Computed properties of CrRhGa (P3m1)

CrRhGa was built from CrIrGa (P3m1) by replacing Ir by Rh.

Method
We optimised the atoms and lattice with plane-wave r2SCAN in our DFT code, keeping the symmetry. We then ran MS2 (VASP) on the result. For comparison we relaxed it with the machine-learned potential MACE-MPA-0.

Computing times, on virtual CPUs of a shared AMD EPYC server
Method | k-points | One run
r2SCAN (our DFT code) | 10×10×7 | 1.7 min on 1 CPU
MS2 (VASP) | 10×10×7 | not given
r2SCAN+SOC (VASP) | 10×10×7 | not given
rMGGAC (VASP) | 10×10×7 | not given
MACE-MPA-0 | n/a | under 1 s on 1 CPU
PBEsol+DMFT (w2dynamics) | 12×12×8 | not given
One run is the wall time to compute the 6-atom cell from scratch, at fixed geometry with those k-points, plus any analysis of its bands, orbitals and charges, which differs between methods. DMFT's k-points and times are for primitive cells, which can have fewer atoms, and one run covers its bands and all the iterations of its loop.

r2SCAN tends to overstate a metal's moments. The density of states is a broadened average over interpolated bands, and can be 20% or more from the value at the Fermi level itself. Bulk CrRhGa was computed with parallel spins. At its relaxed geometry under PBEsol, one antiparallel start ends about 20 meV per magnetic atom higher, and no other order was tried. That test may not hold for r2SCAN, which finds much larger moments.

Structure
The crystal is trigonal (P3m1). Its primitive cell in POSCAR format:
CrRhGa
1.0
4.2806 0 0
-2.1403 3.7071 0
0 0 5.2897
Cr Ga Rh
2 2 2
Direct
0 0 0.9815
0.3333 0.6667 0.1996
0.3333 0.6667 0.6997
0.6667 0.3333 0.3163
0 0 0.4791
0.6667 0.3333 0.8159

Properties
Property | Method and value
Formation energy (eV/atom) | r2SCAN gives −0.319, MACE-MPA-0 gives −0.298
Spin moment per atom (μB) | r2SCAN gives 1.12, MS2 gives 1.03
Volume per atom (Å³) | r2SCAN gives 13.99, MACE-MPA-0 gives 13.88
Bulk modulus (GPa) | r2SCAN gives 161, MACE-MPA-0 gives 155
Density of states at E_F (states/eV per atom) | r2SCAN gives 0.61, MS2 gives 0.65

It has no band gap in r2SCAN, and the states at the Fermi level are mainly Cr d and Rh d. Local-orbital LDA in the program SIESTA disagrees on the density of states at E_F, giving 0.96 states/eV per atom. Dynamical mean-field theory (PBEsol+DMFT in w2dynamics; U = 4.5 eV and J = 0.7 eV on Cr d; U = 4.5 eV and J = 0.67 eV on Rh d) describes the paramagnet at 600 K. Such results depend on U and J. The paramagnet is a bad metal, in which d electrons of Cr scatter too strongly to form quasiparticles, so it has no mass enhancement. It has unscreened d moments of up to 3.8 μB.

Stability
At 0 K, PBEsol in our DFT code finds no imaginary vibration at the zone centre.